Computed properties of Ta4Ti2SnPb (C2)

This crystal was modelled from Ti3Sn (Pm-3n) by making a 2 + 2 superlattice of Sn and Pb (111) planes, then replacing 66.7% of the Ti by Ta in an ordered pattern.

r2SCAN: meta-GGA DFT (our DFT code), gave the structure
HSE06: hybrid DFT (our DFT code), at the r2SCAN geometry
PBEsol: plane-wave DFT (our DFT code), relaxed for itself
SevenNet-0: machine-learned potential, relaxed for itself

Computing times, on virtual CPUs of a shared AMD EPYC server
Method | k-points | One run
r2SCAN (our DFT code) | 6×6×6 | 3.3 min on 2 CPUs
r2SCAN (VASP) | 6×6×6 | not given
PBEsol (our DFT code) | 6×6×6 | 2.1 min on 2 CPUs
r2SCAN+SOC (our DFT code) | 6×6×6 | 2.7 min on 8 CPUs
HSE06 (our DFT code) | 6×6×6 | 3.2 min on 16 CPUs
SevenNet-0 | n/a | under 1 s on 1 CPU
One run is the wall time to compute the 16-atom cell from scratch, at fixed geometry with those k-points, plus any analysis of its bands, orbitals and charges, which differs between methods.

HSE06 tends to make a metal's bands too wide and its moments too large, so a GGA is often nearer to measurement. The density of states is a broadened average over interpolated bands, and can be 20% or more from the value at the Fermi level itself.

Formation energy (eV/atom): r2SCAN gives −0.025, PBEsol gives −0.023, SevenNet-0 gives −0.012
Volume per atom (Å³): r2SCAN gives 18.63, PBEsol gives 18.22, SevenNet-0 gives 18.87
Bulk modulus (GPa): SevenNet-0 gives 152
Density of states within 0.4 eV of E_F (states/eV per atom): r2SCAN gives 1.06, HSE06 gives 0.87, PBEsol gives 1.13

It has no band gap in r2SCAN, and the states at the Fermi level are mainly Ta d and Ti d. It has none in HSE06 either.

At 0 K, SevenNet-0 finds no imaginary vibration at the zone centre. Its r2SCAN energy of mixing from Ti6SnPb and Ta6SnPb in the F4132 structure is +15 meV/atom.

data_Ta4Ti2SnPb
_symmetry_space_group_name_H-M 'C2'
_symmetry_Int_Tables_number 5
_cell_length_a 12.959
_cell_length_b 7.468
_cell_length_c 7.504
_cell_angle_alpha 90
_cell_angle_beta 124.82
_cell_angle_gamma 90
loop_
_atom_site_label
_atom_site_fract_x
_atom_site_fract_y
_atom_site_fract_z
Ta1 0.1211 0.4872 0.7373
Ta2 0.131 0.9997 0.2549
Ti1 0.3816 0.7507 0.0062
Ti2 0.3699 0.2385 0.5053
Ta3 0 0.6218 0
Ta4 0 0.1461 0.5
Ta5 0.2517 0.1395 0.741
Pb1 0.3759 0.3754 0.1376
Sn1 0.1254 0.375 0.3636